Relaxed structures from a DFT study of C on W's site in WO3 (P21/c)

They can include metastable forms and reference structures, such as a clean host or a free molecule. Learned potentials proposed many of the starting structures, and made any amorphous part.

A periodic cell (1 C, 48 O and 15 W atoms), relaxed in r2SCAN:
64
Lattice="0 -10.3897 0 10.5708 0 0.0118 5.0934 -5.1948 7.7434" pbc="T T T"
O 3.99 -1.573 0.044
O 9.293 -1.604 0.013
O 9.364 -6.791 0.15
O 1.733 -8.602 1.163
O 10.698 -10.11 1.449
C 1.354 -9.898 1.511
O 7.858 -10.462 1.631
O 2.339 -5.456 1.634
O 7.663 -5.305 1.58
O 4.95 -5.011 1.609
W 6.487 -4.002 1.618
O 5.084 -10.224 1.726
W 6.52 -9.001 1.658
W 1.206 -3.827 1.65
O 2.283 -10.71 1.762
O 10.308 -4.936 1.775
O 2.809 -8.208 2.019
W 9.135 -11.695 2.124
O 5.376 -7.594 2.075
W 3.766 -6.52 2.066
O 2.834 -2.854 2.101
O 10.778 -2.33 2.101
W 3.976 -11.753 2.213
O 8.002 -7.914 2.151
O 8.073 -2.729 2.186
W 9.29 -6.532 2.32
O 5.453 -2.389 2.25
O 10.675 -7.446 2.665
O 6.46 -4.287 3.727
O 9.234 -11.288 3.839
O 6.519 -9.392 3.785
O 3.79 -6.272 3.807
O 11.846 -4.177 3.806
O 3.859 -11.411 3.932
O 11.778 -9.59 3.972
O 8.901 -6.006 3.991
O 7.625 -12.847 5.433
W 6.496 -3.869 5.417
O 10.25 -13.145 5.487
W 6.434 -9.018 5.5
O 4.891 -8.028 5.511
O 10.17 -7.936 5.54
O 12.896 -7.622 5.536
W 11.755 -3.806 5.518
O 12.954 -12.828 5.618
W 11.72 -9.011 5.567
O 7.558 -7.596 5.593
O 5.013 -13.241 5.758
W 9.128 -11.606 6.013
O 5.351 -10.597 6.014
O 7.927 -10.238 5.979
W 14.4 -6.443 6.031
O 5.319 -5.401 5.963
O 10.561 -5.329 6.001
O 13.2 -5.064 6.015
W 9.104 -6.412 6.06
W 14.419 -11.616 6.176
O 10.588 -10.559 6.161
O 13.233 -10.243 6.175
O 7.828 -4.977 6.225
O 11.662 -13.957 7.664
O 8.982 -12.071 7.705
O 6.364 -8.792 7.657
O 11.623 -8.643 7.7

A periodic cell (1 C, 48 O and 15 W atoms, charge +2, atomic moments summing to 1.7 μB), relaxed in r2SCAN:
64
Lattice="0 -10.3897 0 10.5708 0 0.0118 5.0934 -5.1948 7.7434" pbc="T T T"
O 3.868 -6.857 0.021
O 3.945 -1.529 0.048
O 9.345 -6.781 0.111
O 9.289 -1.585 0.058
O 1.012 -8.846 0.198
O 10.569 -9.359 0.672
O 7.59 -5.403 1.553
W 6.434 -4.096 1.615
O 7.898 -10.505 1.687
O 5.156 -10.262 1.744
W 6.5 -8.978 1.686
O 4.884 -5.048 1.658
W 1.137 -3.766 1.688
O 2.305 -5.466 1.762
O 10.266 -4.888 1.784
O 2.474 -10.354 2.021
O 10.766 -2.196 2.021
O 5.341 -7.608 2.051
O 2.775 -2.76 2.108
W 4.007 -11.768 2.218
O 8.022 -7.942 2.169
W 3.716 -6.506 2.162
O 7.996 -2.913 2.182
O 5.452 -2.447 2.186
W 8.979 -1.46 2.168
W 9.299 -6.559 2.281
O 2.743 -8.2 2.466
O 10.713 -7.486 2.474
C 2.261 -9.346 2.76
O 6.438 -4.307 3.71
O 12.063 -9.477 3.804
O 6.528 -9.385 3.81
O 11.801 -4.121 3.815
O 9.162 -11.474 3.878
O 3.931 -11.445 3.943
O 3.864 -6.217 3.879
O 8.976 -6.073 3.968
W 6.419 -3.831 5.394
O 7.547 -12.822 5.501
W 6.593 -9.124 5.542
O 10.196 -8.007 5.498
O 4.909 -13.258 5.611
O 10.202 -13.259 5.636
O 12.894 -12.807 5.625
O 4.901 -8.058 5.6
O 7.574 -7.59 5.606
O 12.862 -7.617 5.605
W 11.883 -3.914 5.561
W 11.693 -8.957 5.671
W 9.211 -11.776 6.037
O 5.352 -10.609 6.023
O 10.615 -10.617 6
O 7.971 -10.252 5.956
O 5.382 -5.424 5.995
O 10.596 -5.406 6.002
O 13.252 -5.08 5.965
W 14.405 -11.591 6.138
O 13.222 -10.221 6.119
W 14.546 -6.544 6.06
W 9.041 -6.327 6.067
O 7.875 -4.927 6.15
O 11.575 -8.759 7.632
O 11.715 -14.009 7.69
O 6.397 -8.837 7.695

A periodic cell (1 C, 48 O and 15 W atoms, charge -1, atomic moments summing to 0.9 μB), relaxed in r2SCAN:
64
Lattice="0 -10.3897 0 10.5708 0 0.0118 5.0934 -5.1948 7.7434" pbc="T T T"
O 4.024 -1.572 0.048
O 9.211 -1.642 0.025
O 1.329 -9.061 0.139
O 3.915 -6.837 0.076
O 9.329 -6.801 0.09
C 1.204 -9.997 1.056
O 2.235 -10.556 1.478
O 10.592 -10.204 1.472
O 7.686 -5.347 1.644
O 5.001 -4.917 1.636
O 7.809 -10.482 1.662
O 5.051 -10.144 1.714
W 6.554 -9.015 1.678
O 2.395 -5.346 1.705
O 10.304 -4.937 1.73
W 6.527 -4.013 1.665
W 1.247 -3.904 1.653
O 5.5 -7.517 2.148
O 2.76 -2.706 2.114
O 10.72 -2.356 2.137
W 3.983 -11.712 2.185
W 9.145 -11.737 2.195
O 8.081 -7.963 2.17
W 3.818 -6.607 2.239
O 10.777 -7.505 2.342
W 9.344 -6.582 2.254
O 8.048 -2.732 2.29
O 5.431 -2.337 2.285
O 2.886 -8.025 2.356
O 6.532 -9.393 3.812
O 6.492 -4.236 3.841
O 11.812 -4.154 3.831
O 3.813 -11.315 3.898
O 9.194 -11.292 3.901
O 3.889 -6.089 3.943
O 11.768 -9.618 3.98
O 9.122 -6.125 3.971
O 10.183 -13.18 5.547
W 6.438 -8.981 5.522
O 4.899 -8.02 5.529
O 12.886 -7.591 5.494
W 6.46 -3.875 5.548
W 11.728 -3.767 5.541
O 7.569 -12.829 5.618
O 12.886 -12.761 5.588
W 11.755 -9.037 5.572
O 10.18 -8.01 5.577
O 7.585 -7.589 5.584
O 4.922 -13.237 5.651
O 5.367 -10.604 6.015
W 9.178 -6.43 6.048
O 10.656 -5.371 6.039
W 9.111 -11.593 6.122
W 14.433 -11.609 6.121
O 7.939 -10.215 6.059
W 14.356 -6.41 6.051
O 5.343 -5.438 6.059
O 7.948 -5.029 6.075
O 13.227 -4.987 6.079
O 10.612 -10.594 6.189
O 13.26 -10.207 6.16
O 11.667 -13.909 7.689
O 6.374 -8.764 7.669
O 11.707 -8.645 7.74

A periodic cell (1 C, 48 O and 15 W atoms, charge +1, atomic moments summing to 0.8 μB), relaxed in r2SCAN:
64
Lattice="0 -10.3897 0 10.5708 0 0.0118 5.0934 -5.1948 7.7434" pbc="T T T"
O 3.855 -6.859 0.012
O 3.905 -1.479 0.048
O 9.359 -6.808 0.09
O 9.327 -1.544 0.072
O 10.658 -9.45 0.46
O 7.626 -5.417 1.605
O 7.844 -10.528 1.673
O 5.132 -10.254 1.739
W 6.499 -8.987 1.678
O 2.311 -5.475 1.745
O 4.886 -5.085 1.683
W 1.149 -3.785 1.683
O 10.293 -4.934 1.774
W 6.431 -4.16 1.806
O 10.757 -2.247 2.04
O 2.419 -10.362 2.086
O 8.022 -7.969 2.149
O 5.333 -7.614 2.062
O 2.767 -2.768 2.092
W 3.99 -11.758 2.208
W 3.686 -6.564 2.173
O 8.013 -2.886 2.231
O 5.424 -2.443 2.188
W 8.995 -1.445 2.162
W 9.344 -6.611 2.251
O 10.741 -7.553 2.409
O 2.735 -8.218 2.496
C 2.216 -9.361 2.836
O 6.413 -4.327 3.747
O 6.515 -9.371 3.806
O 11.804 -4.126 3.81
O 3.909 -11.424 3.933
O 9.202 -11.402 3.859
O 12.077 -9.462 3.902
O 3.831 -6.221 3.88
O 9.036 -6.144 3.945
O 4.854 -13.227 5.515
O 7.542 -12.754 5.49
W 6.558 -9.089 5.539
W 6.4 -3.752 5.501
O 10.186 -13.244 5.604
O 12.859 -12.771 5.619
O 4.882 -8.062 5.607
O 10.172 -8.018 5.565
O 7.554 -7.569 5.604
W 11.852 -3.885 5.553
O 12.847 -7.568 5.685
W 11.691 -8.921 5.848
O 5.405 -5.459 5.893
W 9.2 -11.73 6.036
O 5.357 -10.616 6.01
O 10.629 -10.615 6.048
O 7.975 -10.219 5.956
W 9.054 -6.321 6.05
O 10.627 -5.414 5.996
O 13.274 -5.03 5.971
O 7.946 -4.905 6.031
W 14.396 -11.579 6.126
W 14.539 -6.497 6.065
O 13.243 -10.195 6.156
O 6.2 -14.124 7.59
O 11.691 -14.004 7.679
O 6.388 -8.843 7.686
O 11.601 -8.775 7.729

A periodic cell (1 C, 48 O and 15 W atoms, charge +2, atomic moments summing to 1.7 μB), relaxed in r2SCAN:
64
Lattice="0 -10.3897 0 10.5708 0 0.0118 5.0934 -5.1948 7.7434" pbc="T T T"
O 3.875 -6.842 0.044
O 1.67 -8.652 0.074
O 4.031 -1.6 0.052
O 9.392 -6.891 0.224
O 6.456 -3.489 0.154
O 9.193 -1.572 0.167
C 2.269 -9.066 1.08
O 2.405 -10.306 1.379
O 10.227 -9.878 1.578
O 7.677 -10.598 1.717
O 4.973 -10.133 1.73
W 6.529 -9.169 1.675
O 2.354 -5.374 1.709
O 10.251 -5.04 1.727
W 1.191 -3.983 1.668
O 7.455 -5.368 1.773
O 4.835 -4.97 1.75
W 6.186 -3.787 1.843
O 2.733 -8.191 1.992
O 5.402 -7.546 2.13
W 8.864 -6.35 2.119
O 2.6 -2.591 2.093
W 3.719 -11.57 2.204
O 8.005 -7.972 2.155
W 3.849 -6.632 2.159
O 10.619 -2.4 2.154
W 9.027 -1.535 2.241
O 10.363 -8.919 2.311
O 5.276 -2.283 2.335
O 7.931 -2.905 2.405
O 6.449 -9.372 3.81
O 9.17 -6.233 3.842
O 11.789 -4.139 3.805
O 3.681 -11.26 3.913
O 9.15 -11.318 3.888
O 3.716 -6.356 3.875
O 6.334 -4.288 3.892
O 11.945 -9.6 4.028
O 7.599 -12.854 5.476
W 6.414 -8.986 5.528
W 11.712 -3.79 5.53
O 10.189 -13.182 5.562
O 12.908 -12.822 5.645
O 10.219 -8.057 5.597
O 4.891 -7.985 5.61
O 7.599 -7.635 5.573
W 6.535 -3.917 5.606
O 4.941 -13.231 5.743
W 11.829 -9.141 5.655
O 12.897 -7.664 5.72
O 5.297 -10.6 6.032
O 7.873 -10.249 6.035
O 10.626 -5.395 5.995
O 7.936 -5.1 5.984
O 13.199 -5.047 6.031
W 9.073 -11.605 6.081
W 9.227 -6.544 6.064
W 14.472 -11.715 6.212
O 10.566 -10.601 6.173
W 14.362 -6.423 6.168
O 5.293 -5.403 6.151
O 13.214 -10.322 6.316
O 11.654 -14.01 7.704
O 6.327 -8.813 7.7

A periodic cell (1 C, 48 O and 15 W atoms, charge -1, atomic moments summing to 0.9 μB), relaxed in r2SCAN:
64
Lattice="0 -10.3897 0 10.5708 0 0.0118 5.0934 -5.1948 7.7434" pbc="T T T"
O 9.258 -6.792 0.032
O 9.253 -1.584 0.042
O 3.98 -6.845 0.076
O 4.017 -1.605 0.065
O 1.021 -8.715 0.154
C 10.884 -8.898 1.178
O 10.335 -9.972 1.524
O 5.062 -4.935 1.637
O 2.399 -10.641 1.673
O 7.794 -10.535 1.71
O 5.081 -10.159 1.713
W 6.59 -9.134 1.667
O 2.482 -5.424 1.702
O 10.425 -5.054 1.702
W 1.403 -3.968 1.675
W 6.391 -3.775 1.707
O 7.738 -5.319 1.776
O 10.722 -7.834 1.966
W 9.096 -6.399 2.14
O 10.811 -2.351 2.089
W 9.257 -11.781 2.192
W 3.742 -11.554 2.186
O 8.111 -7.956 2.17
O 5.585 -7.541 2.15
W 3.934 -6.674 2.246
O 2.85 -2.839 2.208
O 5.52 -2.305 2.216
O 8.156 -2.77 2.264
O 2.936 -8.044 2.36
O 6.533 -9.398 3.831
O 6.525 -4.219 3.85
O 11.798 -4.201 3.83
O 9.278 -11.343 3.903
O 9.262 -6.186 3.881
O 3.818 -11.288 3.958
O 11.758 -9.544 3.961
O 3.991 -6.133 3.954
W 6.494 -8.99 5.54
O 7.619 -7.577 5.546
O 12.918 -7.572 5.513
W 11.755 -3.784 5.543
O 4.92 -13.216 5.575
O 10.191 -13.21 5.571
O 7.588 -12.812 5.637
O 12.872 -12.763 5.556
W 11.782 -9.02 5.574
O 4.946 -8.023 5.609
O 10.196 -8.005 5.612
W 6.468 -3.842 5.55
W 14.454 -11.585 6.044
O 7.99 -10.218 6.032
O 13.264 -4.988 6.035
W 9.166 -11.609 6.12
O 5.399 -10.6 6.052
O 13.282 -10.179 6.128
W 9.187 -6.434 6.091
W 14.41 -6.407 6.051
O 5.374 -5.394 6.086
O 10.666 -5.388 6.065
O 7.961 -5.022 6.075
O 10.658 -10.599 6.177
O 11.723 -13.975 7.682
O 6.509 -8.798 7.696
O 11.751 -8.65 7.742

A periodic cell (1 C, 48 O and 15 W atoms, charge -2), relaxed in r2SCAN:
64
Lattice="0 -10.3897 0 10.5708 0 0.0118 5.0934 -5.1948 7.7434" pbc="T T T"
O 6.528 -3.573 0.017
O 4.084 -1.645 0.012
O 1.68 -8.708 0.055
O 9.345 -6.846 0.091
O 9.251 -1.676 0.053
C 2.35 -9.111 1.065
O 2.513 -10.336 1.339
W 1.226 -3.963 1.647
O 7.625 -10.688 1.682
O 5.046 -10.186 1.731
O 10.221 -10.185 1.689
W 6.613 -9.167 1.659
O 7.615 -5.477 1.654
O 2.376 -5.399 1.69
O 10.275 -5.001 1.736
W 6.691 -3.961 1.73
O 4.953 -5.04 1.798
O 2.888 -8.199 1.884
O 2.675 -2.662 2.035
O 8.107 -8.093 2.129
O 5.481 -7.611 2.145
W 3.984 -6.539 2.129
W 3.947 -11.716 2.173
W 9.341 -11.568 2.176
W 9.337 -6.647 2.242
O 8.008 -2.851 2.21
O 10.693 -2.456 2.186
O 5.353 -2.42 2.262
O 10.783 -7.519 2.41
O 6.547 -9.423 3.818
O 11.859 -4.197 3.813
O 3.785 -11.359 3.897
O 3.8 -6.342 3.876
O 9.037 -6.18 3.941
O 6.501 -4.276 3.924
O 9.196 -11.33 3.953
O 11.903 -9.592 3.954
O 10.222 -13.25 5.545
O 7.616 -12.824 5.538
W 6.452 -9.034 5.532
O 4.894 -8.07 5.539
O 10.174 -8.069 5.497
W 11.762 -3.836 5.533
O 12.905 -12.807 5.6
W 11.756 -9.069 5.565
O 7.572 -7.625 5.609
O 12.875 -7.62 5.618
W 6.503 -3.866 5.633
O 4.945 -13.272 5.682
W 9.138 -11.619 6.016
O 5.384 -10.66 5.99
W 9.186 -6.477 6.031
O 10.694 -5.451 5.972
O 13.281 -5.033 6.033
W 14.431 -11.647 6.121
O 10.665 -10.641 6.102
O 7.966 -10.224 6.054
W 14.408 -6.473 6.085
O 5.364 -5.468 6.096
O 8.003 -5.067 6.07
O 13.284 -10.241 6.185
O 11.696 -14.023 7.668
O 9.096 -12.019 7.74
O 6.323 -8.839 7.657

A periodic cell (1 C, 120 O and 39 W atoms, charge -2), relaxed in r2SCAN:
160
Lattice="5.0934 -10.3897 7.7434 -10.3788 -5.1948 -7.7494 5.4774 -10.3897 -7.7316" pbc="T T T"
O -1.104 -16.482 -11.589
O -3.651 -14.722 -11.548
O -6.457 -11.38 -11.519
O 0.001 -18.379 -9.971
O -2.58 -17.961 -9.895
W -3.775 -14.225 -9.933
W 1.562 -14.188 -9.945
O -5.301 -13.193 -9.93
O 0.024 -13.21 -9.931
O -2.591 -12.788 -9.863
O 0.486 -15.803 -9.464
O -4.805 -10.604 -9.487
W -1.08 -21.991 -9.351
O -2.213 -20.576 -9.39
W -1.066 -16.758 -9.407
W -6.345 -11.592 -9.416
W -1.103 -11.643 -9.418
O -7.505 -10.177 -9.389
O -2.203 -10.19 -9.419
O -4.812 -15.794 -9.333
O -2.198 -15.362 -9.347
O 1.429 -19.203 -7.787
O 1.51 -13.941 -7.792
O -3.84 -8.761 -7.792
O -1.072 -17.19 -7.699
O -3.81 -13.929 -7.707
O -1.091 -11.988 -7.694
O 4.157 -12.031 -7.668
O -6.352 -11.938 -7.683
O -6.327 -6.826 -7.724
O -1.074 -22.339 -7.631
O -7.853 -5.145 -6.35
O 2.539 -21.051 -6.09
W 1.429 -19.612 -6.072
O 2.562 -15.826 -6.093
W 1.619 -14.261 -6.059
O -2.717 -10.558 -6.084
W 1.475 -9.184 -6.056
W -3.731 -9.057 -6.059
O -0.131 -20.543 -5.966
O -2.709 -15.771 -6.009
O 5.182 -15.398 -5.999
O -0.09 -15.34 -6.002
W -3.835 -14.35 -6.017
O 2.508 -10.666 -6.033
O -0.125 -10.154 -5.985
O 5.107 -10.138 -6.042
O -5.364 -10.13 -5.925
O -2.294 -18.355 -5.635
O 2.951 -18.419 -5.61
W -1.036 -16.829 -5.561
O 2.958 -13.199 -5.583
O 2.958 -8.053 -5.623
O -2.344 -7.925 -5.644
O -7.705 -7.817 -5.648
W -6.479 -6.488 -5.574
W -1.087 -22.228 -5.48
O 0.37 -17.976 -5.548
W 4.086 -16.989 -5.537
O -2.366 -13.138 -5.531
O -4.979 -12.774 -5.499
O 0.318 -12.786 -5.548
O 5.61 -12.796 -5.524
W -1.154 -11.741 -5.536
W -6.385 -11.626 -5.529
W 4.258 -11.523 -5.525
O 0.343 -7.58 -5.533
O -5.001 -7.542 -5.537
W -1.052 -6.433 -5.545
O 0.375 -23.087 -5.358
O 3.943 -21.882 -3.874
O 1.477 -19.804 -3.921
O 1.438 -14.61 -3.922
O 6.736 -14.561 -3.894
O -3.819 -9.363 -3.915
O 1.447 -9.38 -3.902
O -3.832 -4.212 -3.921
O -1.199 -16.568 -3.827
O 3.991 -16.587 -3.824
O -3.896 -14.596 -3.802
O -6.556 -11.415 -3.788
O -1.242 -11.343 -3.821
O 4.095 -11.275 -3.759
O -1.256 -6.171 -3.815
W 1.372 -19.405 -2.212
W 6.63 -19.422 -2.179
O -0.16 -18.415 -2.237
O 5.129 -18.389 -2.193
O -2.763 -17.989 -2.15
W 1.358 -14.183 -2.216
W 6.638 -14.167 -2.182
O -0.169 -13.205 -2.209
O 5.113 -13.184 -2.18
O -2.748 -12.778 -2.184
O 2.511 -12.783 -2.187
W -3.963 -8.987 -2.205
W 1.335 -8.997 -2.19
O -0.204 -8.016 -2.203
W 1.371 -3.806 -2.198
O -0.163 -2.8 -2.188
O -2.761 -2.405 -2.181
O 2.515 -17.99 -2.134
O 7.815 -18.015 -2.07
W -3.892 -14.205 -2.089
O -2.8 -7.587 -2.118
O 2.474 -7.59 -2.079
O -5.409 -13.209 -2
O 5.542 -21.014 -1.793
O 8.165 -20.605 -1.651
W -1.204 -16.813 -1.687
W 4.041 -16.78 -1.668
O 0.324 -15.812 -1.713
O 5.576 -15.797 -1.74
O -2.345 -15.409 -1.7
O 2.902 -15.376 -1.676
W -1.265 -11.578 -1.702
W 4.022 -11.574 -1.656
O -5.014 -10.603 -1.747
O 0.294 -10.615 -1.748
O -2.4 -10.177 -1.673
W -1.256 -6.404 -1.666
O 0.281 -5.42 -1.735
O -2.398 -4.995 -1.661
O -4.986 -15.793 -1.587
O 2.868 -10.176 -1.641
O 1.328 -13.934 -0.064
O 6.572 -13.943 -0.05
O 6.539 -19.222 -0.038
O 4.037 -17.166 0.048
O -1.246 -11.976 0.015
O 1.218 -8.799 -0.035
O -1.27 -6.811 0.046
O 1.232 -3.589 -0.046
O -3.54 -13.895 0.08
O 3.959 -12.008 0.055
C -2.894 -14.279 1.093
O 2.429 -15.764 1.648
O 7.631 -15.797 1.645
W 1.306 -14.345 1.649
O -0.22 -15.339 1.686
W 6.708 -14.294 1.678
O 2.384 -10.58 1.686
O 4.983 -10.151 1.747
W 1.354 -9.101 1.693
O 2.412 -5.302 1.729
W 1.188 -3.935 1.679
O 5.009 -15.319 1.787
O -0.302 -10.193 1.796
O -2.363 -13.398 1.913
W -1.284 -11.72 2.132
O 2.733 -7.925 2.072
O 2.783 -13.161 2.196
O 0.199 -12.766 2.186
O 5.452 -12.755 2.22
W 3.966 -11.757 2.235
O 0.117 -7.611 2.218
O 6.557 -14.577 3.833
O 1.289 -9.37 3.83
O 3.884 -11.343 3.947
W 3.865 -11.602 6.112

A periodic cell (120 O and 40 W atoms), relaxed in r2SCAN:
160
Lattice="5.0934 -10.3897 7.7434 -10.3788 -5.1948 -7.7494 5.4774 -10.3897 -7.7316" pbc="T T T"
W -3.55 -14.306 -13.809
O -3.651 -14.597 -11.659
O -1.052 -16.568 -11.562
O -6.354 -11.377 -11.566
W 1.536 -14.201 -9.95
O 0.013 -18.398 -9.941
O -2.586 -17.999 -9.904
W -3.75 -14.196 -9.95
O -5.274 -13.204 -9.941
O 0.013 -13.206 -9.936
O -2.587 -12.799 -9.906
O -4.819 -10.61 -9.469
W -1.071 -21.99 -9.398
O -2.221 -20.592 -9.413
W -1.068 -16.792 -9.408
O -4.82 -15.804 -9.448
O 0.467 -15.803 -9.449
O -2.221 -15.398 -9.418
W -6.356 -11.596 -9.409
W -1.07 -11.603 -9.4
O -7.506 -10.198 -9.416
O -2.221 -10.205 -9.415
O 1.459 -19.177 -7.785
O -3.815 -13.975 -7.786
O 1.491 -13.957 -7.787
O -3.809 -8.778 -7.795
O -1.095 -22.393 -7.688
O -1.091 -17.193 -7.696
O -6.369 -11.99 -7.696
O -1.101 -12.014 -7.69
O 4.192 -12.001 -7.686
O -6.383 -6.813 -7.696
O 2.594 -20.969 -6.065
W 1.433 -19.588 -6.075
O -2.701 -15.789 -6.068
O 2.591 -15.78 -6.079
W -3.857 -14.396 -6.079
W 1.558 -14.301 -6.066
O -2.698 -10.601 -6.084
O 2.591 -10.587 -6.058
W 1.428 -9.202 -6.073
W -3.721 -9.109 -6.071
O -7.972 -5.382 -6.085
O -0.106 -20.563 -6.02
O 5.183 -15.37 -6.016
O -0.076 -15.342 -6.006
O -5.361 -10.159 -5.984
O -0.107 -10.183 -6.024
O 5.215 -10.149 -5.998
O -5.387 -4.982 -6.041
O 2.97 -23.534 -5.605
O -2.313 -18.352 -5.621
O 2.943 -18.371 -5.584
O -2.338 -13.194 -5.567
O 2.975 -13.154 -5.596
O -7.625 -7.98 -5.584
O -2.321 -7.964 -5.632
O 2.946 -7.987 -5.575
O 0.351 -23.162 -5.539
W -1.173 -22.183 -5.53
O 0.352 -17.971 -5.541
W 4.119 -16.988 -5.527
W -1.075 -16.858 -5.55
O -4.933 -12.79 -5.533
O 0.347 -12.783 -5.537
O 5.645 -12.773 -5.533
W -1.176 -11.801 -5.528
W -6.363 -11.676 -5.546
W 4.203 -11.68 -5.535
O -4.939 -7.587 -5.545
O 0.35 -7.59 -5.536
W -6.45 -6.597 -5.538
W -1.073 -6.468 -5.548
O 1.433 -19.797 -3.919
O -3.869 -14.621 -3.917
O 1.441 -14.605 -3.916
O 6.713 -14.603 -3.912
O -3.832 -9.396 -3.92
O 1.423 -9.411 -3.915
O -3.864 -4.225 -3.925
O 4.054 -21.754 -3.817
O -1.234 -16.558 -3.827
O 4.029 -16.576 -3.818
O -6.529 -11.375 -3.823
O -1.257 -11.381 -3.821
O 4.056 -11.358 -3.815
O -1.248 -6.175 -3.825
W 1.343 -19.395 -2.209
W 6.629 -19.395 -2.196
O -0.179 -18.397 -2.201
O 5.106 -18.399 -2.193
O -2.778 -17.992 -2.16
O 2.506 -17.999 -2.153
W -3.943 -14.203 -2.211
W 1.346 -14.199 -2.207
W 6.628 -14.198 -2.203
O -5.464 -13.206 -2.194
O -0.178 -13.207 -2.198
O 5.106 -13.202 -2.189
O -2.78 -12.807 -2.165
O 2.507 -12.801 -2.16
W -3.942 -9.004 -2.21
W 1.34 -9.005 -2.207
O -0.183 -8.01 -2.197
O 2.502 -7.607 -2.151
W 1.346 -3.806 -2.206
O -0.178 -2.812 -2.2
O -2.777 -2.416 -2.174
O 7.791 -17.997 -2.136
O -2.781 -7.605 -2.149
O 5.559 -21.003 -1.711
O 8.158 -20.594 -1.661
W -1.259 -16.795 -1.662
W 4.026 -16.793 -1.663
O -5.012 -15.803 -1.707
O 0.276 -15.806 -1.711
O 5.561 -15.802 -1.713
O -2.412 -15.398 -1.675
O 2.874 -15.396 -1.67
W -1.261 -11.6 -1.667
W 4.023 -11.6 -1.651
O -5.011 -10.612 -1.726
O 0.273 -10.61 -1.717
O -2.414 -10.203 -1.673
O 2.87 -10.204 -1.667
W -1.263 -6.406 -1.663
O 0.273 -5.415 -1.722
O -2.413 -5.008 -1.678
O -3.986 -13.951 -0.053
O 6.558 -19.177 -0.039
O 1.283 -13.97 -0.047
O 6.576 -13.961 -0.042
O -1.281 -11.998 0.045
O 1.286 -8.774 -0.048
O -1.286 -6.809 0.048
O 1.277 -3.587 -0.047
O 4.009 -17.184 0.051
O 3.985 -12.017 0.056
O 2.396 -15.784 1.671
O 7.679 -15.788 1.664
W 1.243 -14.391 1.66
W 6.662 -14.295 1.68
O 2.402 -10.591 1.665
O -0.264 -10.155 1.746
O 4.987 -10.181 1.709
W 1.359 -9.115 1.673
O 2.398 -5.389 1.675
W 1.246 -4.001 1.662
O 5.015 -15.347 1.758
O 2.77 -7.956 2.12
O 2.756 -13.186 2.175
O 0.169 -12.78 2.202
O 5.441 -12.78 2.205
W 3.922 -11.796 2.215
W -1.275 -11.686 2.195
O 0.153 -7.586 2.202
O 6.539 -14.593 3.827
O 1.258 -9.399 3.826
O 3.844 -11.372 3.921
W 3.833 -11.599 6.078
